Computed properties of Cd2SnZnSe4 (P4mm)

This crystal was modelled from Cd2SnZnO4 (P4mm; itself made from SnO by substitution) by replacing O by Se.

Our DFT code relaxed the cell in PBE+D3(BJ), with our DFT code's soft PAW datasets, plane waves to 420 eV, Gaussian smearing of 0.1 eV.

Computing times, on virtual CPUs of a shared Intel Xeon (Granite Rapids) server
Method | k-points | One run
PBE+D3(BJ) (our DFT code) | 8×8×4 | 2.4 min on 1 CPU
r2SCAN+rVV10 (VASP) | 8×8×4 | not given
HSE03 (our DFT code) | 4×4×3 | 4.6 min on 2 CPUs
One run is the wall time to compute the 8-atom cell from scratch, at fixed geometry with those k-points, plus any analysis of its bands, orbitals and charges, which differs between methods.

The cell's proportions changed by 22% as it relaxed. A machine-learned potential finds that this structure, once disturbed, distorts and gains at least 234 meV per atom. The density of states is a broadened average over interpolated bands, and can be 20% or more from the value at the Fermi level itself.

The crystal is tetragonal (P4mm). Its primitive cell in POSCAR format:
Cd2SnZnSe4
1.0
5.1456 0 0
0 5.1456 0
0 0 7.7813
Se Zn Cd Sn
4 1 2 1
Direct
0.5 0 0.9999
0 0.5 0.9999
0.5 0 0.521
0 0.5 0.521
0 0 0.5125
0.5 0.5 0.4087
0.5 0.5 0.8827
0 0 0.1543

Property | PBE+D3(BJ)
Formation energy (eV/atom) | −0.181
Volume per atom (Å³) | 25.75
Density of states at E_F (states/eV per atom) | 0.26

It has no band gap in PBE+D3(BJ), and the states at the Fermi level are mainly Se p. Local-orbital PBE+D3 in the program CP2K has no result, as its relaxation didn't settle in 14 steps.